Crystal record: CdCN2 (P63/mmc)

CdCN2 was modelled from MgCN2 (P63/mmc) by replacing Mg by Cd.

VASP relaxed the cell in r2SCAN, with PBE PAW potentials (C, N, Cd), a 520 eV cutoff, Gaussian smearing of 0.1 eV. That geometry also served for the hybrid HSE06 (VASP) and RPA@r2SCAN (VASP). A copy was also relaxed with PBEsol (VASP).

Computing times, on virtual CPUs of a shared Intel Xeon server
Method | k-points | One run
r2SCAN (VASP) | 13×13×4 | not given
r2SCAN (GPAW) | 13×13×4 | 4.4 min on 6 CPUs
PBEsol (VASP) | 13×13×4 | not given
LAK (VASP) | 13×13×4 | not given
TASK (VASP) | 13×13×4 | not given
Hartree-Fock (VASP) | 7×7×2 | not given
HSE06 (VASP) | 7×7×2 | not given
RPA@r2SCAN (VASP) | n/a | not given
HSE06+BSE (VASP) | 13×13×4 | not given
One run is the wall time to compute the 8-atom cell from scratch, at fixed geometry with those k-points, plus any analysis of its bands, orbitals and charges, which differs between methods. The time of a method with +BSE in its name includes its semilocal bands and screening, but not the run whose gap it borrows. The RPA's time for a cell covers about twenty starts of its program, on the primitive cell and several k-meshes, which count as one run.

The formation energy's elemental references include diamond-cubic C. The RPA's numerical error is about 5 meV per atom in a crystal with a clear gap and 15 in one without, or at times three times that, so it doesn't resolve smaller differences.

Method | Band gap (eV) | Formation energy (eV/atom) | Volume per atom (Å³)
r2SCAN | 2.58 | −0.059 | 13.31
HSE06 | 3.39 | n/a | n/a
PBEsol | 1.97 | 0.056 | 13.12
RPA@r2SCAN | n/a | 0.107 | n/a

In r2SCAN the gap is direct; the valence edge is mainly N p; the conduction edge is mainly Cd s and C p. Hartree-Fock typically makes a semiconductor's gap 5.9 eV too wide. Hartree-Fock in the program VASP disagrees on the band gap, giving 10.64 eV. Excitons were added by the Bethe-Salpeter equation (HSE06+BSE, in VASP), on r2SCAN bands moved rigidly to the gap of HSE06. In tests, such excitons' binding energies lay 10 to 90% above those of published calculations. The ions are held still. In a polar crystal their screening weakens the real binding, at times severalfold if it is well under 1 eV. The equation's k-mesh and limited bands can put its refractive index 5% off, or 10% near the absorption edge. HSE06's gap is often 1 to 3 eV too narrow in a wide-gap crystal, and about 1 eV in a thin film, which puts the excitons too low by as much, and an index up to 15% too high. In HSE06+BSE, the lowest direct exciton's binding energy is 0.50 eV and the mean refractive index at 589 nm is 2.12. The binding energy counts from the smallest direct gap, and that exciton is dark or weak.

At 0 K, the machine-learned potential PET-OMat-S finds no imaginary vibration in a supercell of 32 atoms.

The crystal is hexagonal (P63/mmc). Its primitive cell in POSCAR format:
CdCN2
1.0
3.5544 0 0
-1.7772 3.0782 0
0 0 9.7345
C N Cd
2 4 2
Direct
0.3333 0.6667 0.25
0.6667 0.3333 0.75
0.3333 0.6667 0.1236
0.6667 0.3333 0.8764
0.6667 0.3333 0.6236
0.3333 0.6667 0.3764
0 0 0
0 0 0.5

Cd has 6 N at 2.38 Å.